Relaxed structures: ZnAlAsS

Biaxial strain was applied to ZnAlAsS in the (10-10) plane. Positive strain is tensile. Indices refer to the conventional cell of the ordered crystal (R3m). The atoms and the rest of the lattice relaxed, so that the only stress is the imposed one.

ZnAlAsS (R3m), +1% biaxial strain in the (10-10) plane, relaxed in r2SCAN:
{"group": "Cm", "cell": {"a": 6.764, "b": 3.971, "c": 6.791, "beta": 109.04}, "sites": [["Al", "2a", 0.4961, 0, 0.4905], ["As", "2a", 0.3738, 0.5, 0.6196], ["S", "2a", 0.3769, 0, 0.129], ["Zn", "2a", 0.499, 0.5, 0.9983]]}

ZnAlAsS (R3m), +1% biaxial strain in the (10-10) plane, relaxed in PBEsol:
{"group": "Cm", "cell": {"a": 6.738, "b": 3.958, "c": 6.766, "beta": 109.02}, "sites": [["Al", "2a", 0.4958, 0, 0.4897], ["As", "2a", 0.3743, 0.5, 0.621], ["S", "2a", 0.3762, 0, 0.1268], ["Zn", "2a", 0.4995, 0.5, 0.9999]]}

ZnAlAsS (R3m), +2% biaxial strain in the (10-10) plane, relaxed in r2SCAN:
{"group": "Cm", "cell": {"a": 6.719, "b": 4.01, "c": 6.834, "beta": 108.45}, "sites": [["Al", "2a", 0.4953, 0, 0.49], ["As", "2a", 0.3744, 0.5, 0.6199], ["S", "2a", 0.3777, 0, 0.1301], ["Zn", "2a", 0.4984, 0.5, 0.9974]]}

ZnAlAsS (R3m), +2% biaxial strain in the (10-10) plane, relaxed in PBEsol:
{"group": "Cm", "cell": {"a": 6.691, "b": 3.997, "c": 6.807, "beta": 108.4}, "sites": [["Al", "2a", 0.4949, 0, 0.4892], ["As", "2a", 0.375, 0.5, 0.6214], ["S", "2a", 0.3771, 0, 0.1279], ["Zn", "2a", 0.4988, 0.5, 0.9989]]}

ZnAlAsS (R3m), +3% biaxial strain in the (10-10) plane, relaxed in r2SCAN:
{"group": "Cm", "cell": {"a": 6.677, "b": 4.05, "c": 6.878, "beta": 107.89}, "sites": [["Al", "2a", 0.4944, 0, 0.4896], ["As", "2a", 0.375, 0.5, 0.6202], ["S", "2a", 0.3785, 0, 0.1311], ["Zn", "2a", 0.4979, 0.5, 0.9965]]}

ZnAlAsS (R3m), +3% biaxial strain in the (10-10) plane, relaxed in PBEsol:
{"group": "Cm", "cell": {"a": 6.646, "b": 4.036, "c": 6.85, "beta": 107.81}, "sites": [["Al", "2a", 0.006, 0.5, 0.5112], ["As", "2a", 0.1244, 0, 0.3783], ["S", "2a", 0.122, 0.5, 0.8711], ["Zn", "2a", 0.0018, 0, 0.002]]}

ZnAlAsS (R3m), +3% biaxial strain in the (10-10) plane, other dimensions held, relaxed in r2SCAN:
{"group": "Cm", "cell": {"a": 6.81, "b": 4.05, "c": 6.929, "beta": 109.12}, "sites": [["Al", "2a", 0.4953, 0, 0.4903], ["As", "2a", 0.3745, 0.5, 0.6192], ["S", "2a", 0.3777, 0, 0.131], ["Zn", "2a", 0.4984, 0.5, 0.9969]]}

ZnAlAsS (R3m), +3% biaxial strain in the (10-10) plane, other dimensions held, relaxed in PBEsol:
{"group": "Cm", "cell": {"a": 6.787, "b": 4.036, "c": 6.904, "beta": 109.13}, "sites": [["Al", "2a", 0.495, 0, 0.4896], ["As", "2a", 0.375, 0.5, 0.6207], ["S", "2a", 0.3771, 0, 0.1288], ["Zn", "2a", 0.4987, 0.5, 0.9984]]}
